Computed properties of Nb5Ta3N8 (P2/m)

Nb5Ta3N8 was built from Nb5V3N8 (P2/m; itself made from NbN by substitution) by replacing V by Ta.

PBEsol: plane-wave DFT (VASP), gave the structure
PET-OMat-S: machine-learned potential, relaxed for itself

Computing times, on virtual CPUs of a shared server
Method | k-points | One run
PBEsol (VASP) | 6×10×3 | 2.8 min on 8 CPUs
r2SCAN (VASP) | 6×10×3 | 5.6 min on 8 CPUs
PET-OMat-S | n/a | under 1 s on 1 CPU
One run is the wall time to compute the 16-atom cell from scratch, at fixed geometry with those k-points, plus any analysis of its bands, orbitals and charges, which differs between methods.

A machine-learned potential finds that this structure, once disturbed, distorts and gains at least 65 meV per atom. The density of states is a broadened average over interpolated bands, and can be 20% or more from the value at the Fermi level itself.

The crystal is monoclinic (P2/m). Its primitive cell in POSCAR format:
Nb5Ta3N8
1.0
5.3841 0 0.0068
0 3.086 0
-1.781 0 10.1252
N Ta Nb
8 3 5
Direct
0.3591 0 0.1233
0.6409 0 0.8767
0.8804 0 0.631
0.1196 0 0.369
0.8889 0.5 0.127
0.1111 0.5 0.873
0.3673 0.5 0.6236
0.6327 0.5 0.3764
0 0 0
0.7322 0.5 0.744
0.2678 0.5 0.256
0.2649 0 0.7561
0.5 0 0.5
0.7351 0 0.2439
0.5 0.5 0
0 0.5 0.5

Property | Method and value
Formation energy (eV/atom) | PBEsol gives −1.174, PET-OMat-S gives −0.946
Volume per atom (Å³) | PBEsol gives 10.52, PET-OMat-S gives 11.02
Bulk modulus (GPa) | PET-OMat-S gives 287
Density of states within 0.4 eV of E_F (states/eV per atom) | PBEsol gives 0.42

It has no band gap in PBEsol, and the states at the Fermi level are mainly Nb d and Ta d. Local-orbital LDA in the program SIESTA disagrees on the formation energy, giving −1.623 eV/atom.

At 0 K, PET-OMat-S finds it unstable, with imaginary vibration at the zone centre (down to 164i cm⁻¹).